Relaxed structures: PbSnSe2Te

In a sheet of PbSnSe2Te, every Sn atom was replaced by Si, Ge or Zr. Each began in the structure of PbSnSe2Te, and the atoms and the in-plane lattice relaxed within its symmetry.

A sheet of PbSnSe2Te, relaxed in rVV10:
5
Lattice="4.1456 0 0 -2.0728 3.5902 0 0 0 20.5019" pbc="T T F"
Se 0 2.393 6.425
Sn 2.073 1.197 7.958
Te 0 0 9.804
Pb 0 2.393 12.54
Se 2.073 1.197 14.091

A sheet of PbSiSe2Te, relaxed in rVV10:
5
Lattice="3.8245 0 0 -1.9122 3.3121 0 0 0 20.1557" pbc="T T F"
Se 0 2.208 6.193
Si 1.912 1.104 7.594
Te 0 0 9.233
Pb 0 2.208 12.595
Se 1.912 1.104 14.334

A sheet of PbGeSe2Te, relaxed in rVV10:
5
Lattice="3.9823 0 0 -1.9912 3.4488 0 0 0 20.3844" pbc="T T F"
Se 0 2.299 6.419
Ge 1.991 1.15 7.843
Te 0 0 9.672
Pb 0 2.299 12.466
Se 1.991 1.15 14.107

A sheet of PbZrSe2Te, relaxed in rVV10:
5
Lattice="4.012 0 0 -2.006 3.4745 0 0 0 20.7186" pbc="T T F"
Se 0 2.316 6.464
Zr 2.006 1.158 7.909
Te 0 0 9.772
Pb 0 2.316 12.786
Se 2.006 1.158 14.391

A sheet of PbGeSe2Te, held on the lattice of PbSnSe2Te, relaxed in rVV10:
5
Lattice="4.1454 0 0 -2.0727 3.59 0 0 0 20.5019" pbc="T T F"
Se 0 2.393 6.684
Ge 2.073 1.197 8.064
Te 0 0 9.807
Pb 0 2.393 12.345
Se 2.073 1.197 13.919
